Relaxed structures: AgSb2F12

In AgSb2F12, a fraction x of the Sb atoms was replaced by As. Every composition used one cell of 15 atoms with 2 of these sites, and the atoms and the lattice relaxed.

AgSb2F12 (P-1), relaxed in BEEF-vdW (VASP):
{"group": "P-1", "cell": {"a": 5.323, "b": 5.607, "c": 9.019, "alpha": 75.42, "beta": 87.74, "gamma": 65.13}, "sites": [["Ag", "1a", 0, 0, 0], ["F", "2i", 0.153, 0.2692, 0.2709], ["F", "2i", 0.1929, 0.2749, 0.6301], ["F", "2i", 0.204, 0.2713, 0.9306], ["F", "2i", 0.2816, 0.7255, 0.8699], ["F", "2i", 0.2894, 0.7529, 0.5557], ["F", "2i", 0.374, 0.6998, 0.2231], ["Sb", "2i", 0.2337, 0.517, 0.7296]]}

AgSbAsF12 (P1), relaxed in rVV10 (our DFT code) (doubtful: two programs disagree under rVV10):
15
Lattice="5.0891 -0.0283 0.0413 2.1993 4.9266 0.011 0.2015 2.2789 8.3445" pbc="T T T"
F 5.625 3.702 0.534
F 4.184 1.564 1.082
F 3.376 3.959 1.89
F 1.437 1.882 2.297
Sb 4.974 2.955 2.311
F 5.797 4.435 3.158
F 4.179 2.178 3.835
F 3.2 4.935 4.704
F 1.704 2.892 5.344
As 2.511 4.222 6.117
F 6.186 5.216 6.168
F 3.974 3.265 6.429
F 3.334 5.517 7.212
F 1.92 3.524 7.791
Ag 0.228 2.273 8.25

AgSbAsF12 (P1), relaxed in BEEF-vdW (VASP):
15
Lattice="5.2868 -0.0127 0.0849 2.2993 5.0022 0.0427 0.285 2.3338 8.573" pbc="T T T"
F 5.901 3.805 0.664
F 4.463 1.641 1.153
F 3.62 4.009 1.96
F 1.488 1.964 2.365
Sb 5.213 3.027 2.402
F 5.998 4.494 3.292
F 4.402 2.225 3.899
F 3.337 5.053 4.933
F 1.879 2.97 5.511
As 2.651 4.296 6.326
F 6.502 5.278 6.421
F 4.124 3.364 6.639
F 3.44 5.59 7.451
F 2.047 3.556 7.975
Ag 0.317 2.326 8.486

AgSbAsF12 (P1), relaxed in HSE06+D3(BJ) (our DFT code):
15
Lattice="5.1891 0.0219 0.0616 2.2901 4.9126 0.0145 0.2595 2.256 8.3811" pbc="T T T"
F 5.846 3.812 0.611
F 4.472 1.671 1.057
F 3.593 3.982 1.854
F 1.514 1.98 2.288
Sb 5.158 3.033 2.303
F 5.91 4.478 3.177
F 4.362 2.233 3.758
F 3.258 4.92 4.859
F 1.85 2.872 5.366
As 2.573 4.157 6.191
F 6.353 5.127 6.249
F 4.008 3.257 6.507
F 3.289 5.408 7.315
F 1.961 3.412 7.764
Ag 0.283 2.247 8.284

AgAs2F12 (P-1), relaxed in rVV10 (our DFT code) (doubtful: two programs disagree under rVV10):
{"group": "P-1", "cell": {"a": 5.068, "b": 5.296, "c": 8.527, "alpha": 75.22, "beta": 87.8, "gamma": 65.99}, "sites": [["Ag", "1a", 0, 0, 0], ["As", "2i", 0.2435, 0.5187, 0.7313], ["F", "2i", 0.1262, 0.2765, 0.2653], ["F", "2i", 0.1932, 0.2872, 0.6361], ["F", "2i", 0.2231, 0.2773, 0.9353], ["F", "2i", 0.2861, 0.7516, 0.56], ["F", "2i", 0.3066, 0.7246, 0.8656], ["F", "2i", 0.3772, 0.6908, 0.2333]]}

AgAs2F12 (P-1), relaxed in HSE06+D3(BJ) (our DFT code):
{"group": "P-1", "cell": {"a": 5.192, "b": 5.326, "c": 8.537, "alpha": 75.26, "beta": 86.85, "gamma": 64.49}, "sites": [["Ag", "1a", 0, 0, 0], ["As", "2i", 0.2408, 0.5034, 0.7369], ["F", "2i", 0.1181, 0.3041, 0.2605], ["F", "2i", 0.2104, 0.2825, 0.6358], ["F", "2i", 0.2199, 0.2584, 0.9283], ["F", "2i", 0.2771, 0.7411, 0.5759], ["F", "2i", 0.2786, 0.6999, 0.8749], ["F", "2i", 0.3947, 0.6965, 0.2276]]}
